Relaxed structures: Li2MnF5

In Li2MnF5, one F atom in 20 (next to 2 Li and 2 Mn) was replaced by O or Cl. All runs used one cell of 32 atoms, in which the atoms and the lattice relaxed.

Li2MnF5 (P-1), spin-polarized, relaxed in HSE06:
{"group": "P-1", "cell": {"a": 4.931, "b": 5.592, "c": 7.472, "alpha": 109.64, "beta": 90.0, "gamma": 116.16}, "sites": [["F", "2i", 0.0237, 0.3528, 0.1462], ["F", "2i", 0.2157, 0.0002, 0.2501], ["F", "2i", 0.2178, 0.8248, 0.5451], ["F", "2i", 0.3291, 0.3527, 0.6465], ["F", "2i", 0.393, 0.175, 0.9548], ["Li", "2i", 0.3514, 0.7208, 0.7443], ["Li", "2i", 0.3693, 0.7209, 0.2443], ["Mn", "1a", 0, 0, 0], ["Mn", "1b", 0, 0, 0.5]]}

Li2MnF5 (started in P-1), spin-polarized, relaxed in PBEsol:
{"group": "C2/c", "cell": {"a": 10.005, "b": 4.947, "c": 7.418, "beta": 112.67}, "sites": [["F", "4e", 0, 0.2142, 0.75], ["F", "8f", 0.0847, 0.3102, 0.4542], ["F", "8f", 0.1786, 0.1479, 0.1478], ["Li", "8f", 0.1339, 0.492, 0.2408], ["Mn", "4a", 0, 0, 0]]}

Li2MnF5 (started in P-1), spin-polarized, relaxed in r2SCAN:
{"group": "C2/c", "cell": {"a": 9.903, "b": 4.95, "c": 7.373, "beta": 112.29}, "sites": [["F", "4e", 0, 0.2132, 0.75], ["F", "8f", 0.0852, 0.3122, 0.4532], ["F", "8f", 0.1802, 0.1485, 0.1476], ["Li", "8f", 0.1333, 0.4913, 0.2382], ["Mn", "4a", 0, 0, 0]]}

O substituting for F (next to 2 Li and 2 Mn) in Li2MnF5 (P-1), 1 in 20, spin-polarized, relaxed in HSE06:
32
Lattice="-5.0455 -2.5014 -0.0126 -2.2522 2.5184 -6.8012 2.723 -4.8441 -6.6897" pbc="T T T"
Mn 0.406 -2.344 -13.403
F -3.201 -4.07 -12.53
O -0.289 -3.245 -11.64
F -2.255 -1.626 -11.114
F -4.944 -3.392 -10.484
Mn -0.851 -2.432 -10.248
F -1.898 -3.867 -9.808
F 0.457 -3.124 -9.161
F -1.52 -1.457 -8.59
Li -5.224 -2.413 -8.482
Li -2.988 0.107 -8.478
Li -3.028 -4.882 -8.372
Li -0.238 -4.83 -8.428
F -3.653 -3.164 -7.746
F -1.331 0.971 -7.057
F -1.275 -3.935 -7.026
Mn -2.268 -2.409 -6.772
F -3.252 -0.878 -6.514
F -3.335 -5.789 -6.429
F -0.905 -1.645 -5.779
Li -1.573 -4.903 -5.085
F -2.948 -3.481 -5.06
Li -4.372 0.032 -5.084
Li 0.655 -2.422 -5.013
Li -1.578 0.056 -5.004
F -5.005 -1.698 -4.391
F -2.642 -0.946 -3.641
Mn -3.664 -2.46 -3.36
F 0.379 -1.494 -3.079
F -2.305 -3.232 -2.356
F -4.385 -1.431 -1.693
F -1.412 -0.744 -0.967

O substituting for F (next to 2 Li and 2 Mn) in Li2MnF5 (P-1), 1 in 20, spin-polarized, relaxed in PBEsol:
32
Lattice="-5.025 -2.4919 -0.0133 -2.2397 2.4999 -6.6989 2.7377 -4.8791 -6.6251" pbc="T T T"
Mn 0.42 -2.41 -13.191
F -3.151 -4.135 -12.358
O -0.242 -3.251 -11.549
F -2.245 -1.661 -10.988
F -4.902 -3.37 -10.355
Mn -0.819 -2.447 -10.13
F -1.844 -3.936 -9.706
F 0.509 -3.145 -9.058
Li -5.194 -2.449 -8.465
F -1.491 -1.5 -8.492
Li -0.217 -4.845 -8.387
Li -2.951 0.083 -8.288
Li -2.969 -4.908 -8.249
F -3.636 -3.179 -7.663
F -1.27 -3.982 -6.955
F -1.334 0.937 -6.944
Mn -2.249 -2.441 -6.692
F -3.215 -0.89 -6.426
F -3.285 -5.807 -6.34
F -0.876 -1.684 -5.715
Li -1.561 -4.923 -5.073
F -2.94 -3.489 -5.001
Li -1.569 0.027 -5.037
Li 0.678 -2.444 -4.906
Li -4.341 0.015 -4.93
F -5.007 -1.726 -4.323
F -2.657 -0.925 -3.617
Mn -3.65 -2.464 -3.308
F 0.397 -1.528 -3.015
F -2.273 -3.213 -2.327
F -4.367 -1.462 -1.629
F -1.418 -0.73 -0.935

O substituting for F (next to 2 Li and 2 Mn) in Li2MnF5 (P-1), 1 in 20, spin-polarized, relaxed in r2SCAN:
32
Lattice="-4.9815 -2.4959 -0.0096 -2.2175 2.5081 -6.7174 2.7058 -4.8606 -6.6289" pbc="T T T"
Mn 0.424 -2.377 -13.247
F -3.111 -4.106 -12.388
O -0.253 -3.25 -11.542
F -2.241 -1.645 -10.997
F -4.862 -3.372 -10.371
Mn -0.823 -2.441 -10.136
F -1.854 -3.908 -9.696
F 0.496 -3.13 -9.053
Li -5.158 -2.421 -8.464
F -1.494 -1.479 -8.495
Li -0.225 -4.835 -8.401
Li -2.918 0.095 -8.311
Li -2.959 -4.889 -8.223
F -3.625 -3.166 -7.665
F -1.255 -3.971 -6.964
F -1.303 0.935 -6.982
Mn -2.232 -2.423 -6.697
F -3.27 -5.78 -6.351
F -3.198 -0.869 -6.424
F -0.856 -1.667 -5.718
Li -1.554 -4.917 -5.093
F -2.91 -3.485 -5.005
Li -1.561 0.038 -5.042
Li 0.668 -2.438 -4.905
Li -4.295 0.015 -4.948
F -4.968 -1.715 -4.336
F -2.618 -0.917 -3.626
Mn -3.614 -2.461 -3.319
F 0.388 -1.529 -3.025
F -2.241 -3.217 -2.33
F -4.322 -1.443 -1.654
F -1.413 -0.735 -0.954

Cl substituting for F (next to 2 Li and 2 Mn) in Li2MnF5 (P-1), 1 in 20, spin-polarized, relaxed in HSE06:
32
Lattice="-5.1028 -2.4744 0.0508 -2.1745 2.4576 -7.2563 2.9253 -4.9598 -7.329" pbc="T T T"
F -3.095 -4.039 -13.565
Cl -0.022 -3.69 -12.754
F -2.105 -1.597 -11.861
F -4.794 -3.457 -11.137
Mn -0.79 -2.386 -10.777
F -1.884 -3.778 -10.368
F 0.567 -3.202 -9.777
Li -2.879 0.039 -9.356
Li -2.896 -4.895 -9.206
Li -0.031 -4.873 -8.957
F -1.445 -1.285 -9.027
Li -5.106 -2.436 -8.773
F -3.531 -3.33 -8.245
F -1.094 -3.959 -7.595
F -6.026 -1.248 -7.588
Mn -2.161 -7.321 -7.423
Mn -2.169 -2.534 -7.268
F 1.789 -3.457 -7.187
F -3.267 -1.114 -7.052
F -0.832 -1.733 -6.224
Li -4.65 -0.394 -6.053
Li 0.822 -2.592 -5.751
F -2.882 -3.602 -5.44
Li -1.473 -5.008 -5.13
Li -1.238 -0.393 -4.946
F -4.859 -1.708 -4.694
F -2.428 -1.14 -3.765
Mn -3.584 -2.524 -3.606
F 0.341 -1.425 -3.429
F -2.306 -3.376 -2.568
F -4.352 -1.348 -1.852
F -1.255 -0.767 -1.192

Cl substituting for F (next to 2 Li and 2 Mn) in Li2MnF5 (P-1), 1 in 20, spin-polarized, relaxed in PBEsol:
32
Lattice="-5.1101 -2.4758 0.0698 -2.1385 2.4355 -7.1461 2.9499 -4.9476 -7.2507" pbc="T T T"
F -3.032 -4.06 -13.367
Cl 0.021 -3.691 -12.589
F -2.093 -1.637 -11.684
F -4.803 -3.446 -11.034
Mn -0.738 -2.413 -10.653
F -1.786 -3.827 -10.19
F 0.636 -3.184 -9.655
Li -2.838 -0.011 -9.153
Li -2.84 -4.923 -8.996
Li -0.029 -4.884 -8.935
F -1.384 -1.302 -8.908
Li -5.08 -2.47 -8.664
F -3.491 -3.324 -8.137
F -1.075 -3.985 -7.458
F -5.997 -1.287 -7.448
Mn -2.156 -7.329 -7.298
Mn -2.124 -2.527 -7.177
F 1.831 -3.431 -7.086
F -3.204 -1.073 -7.016
F -0.795 -1.734 -6.126
Li -4.623 -0.422 -6.009
Li 0.865 -2.58 -5.579
F -2.872 -3.553 -5.363
Li -1.483 -4.974 -5.15
Li -1.2 -0.415 -4.828
F -4.853 -1.685 -4.623
F -2.449 -1.102 -3.648
Mn -3.589 -2.513 -3.54
F 0.334 -1.425 -3.431
F -2.31 -3.381 -2.529
F -4.364 -1.379 -1.805
F -1.264 -0.767 -1.172

Cl substituting for F (next to 2 Li and 2 Mn) in Li2MnF5 (P-1), 1 in 20, spin-polarized, relaxed in r2SCAN:
32
Lattice="-5.0866 -2.4746 0.053 -2.1474 2.4252 -7.1257 2.9188 -4.9574 -7.2274" pbc="T T T"
F -3.043 -4.088 -13.349
Cl -0.009 -3.744 -12.548
F -2.129 -1.653 -11.661
F -4.811 -3.452 -11.047
Mn -0.765 -2.419 -10.622
F -1.8 -3.843 -10.139
F -4.432 -0.973 -9.656
F 0.621 -3.193 -9.623
Li -2.854 -0.023 -9.093
Li -2.86 -4.931 -8.971
Li -0.062 -4.89 -8.932
F -1.386 -1.325 -8.886
Li -5.07 -2.478 -8.649
F -3.505 -3.345 -8.118
F -6.006 -1.308 -7.47
F -1.082 -4.004 -7.423
Mn -2.173 -7.334 -7.299
Mn -2.132 -2.533 -7.168
F 1.804 -3.424 -7.045
F -3.221 -1.074 -7.05
F -0.807 -1.725 -6.109
Li -4.614 -0.433 -6.011
Li 0.838 -2.581 -5.547
F -2.874 -3.538 -5.36
Li -1.485 -4.976 -5.193
Li -1.186 -0.424 -4.795
F -4.832 -1.686 -4.627
F -2.43 -1.107 -3.624
Mn -3.569 -2.522 -3.537
F 0.324 -1.439 -3.414
F -4.36 -1.386 -1.815
F -1.292 -0.761 -1.168
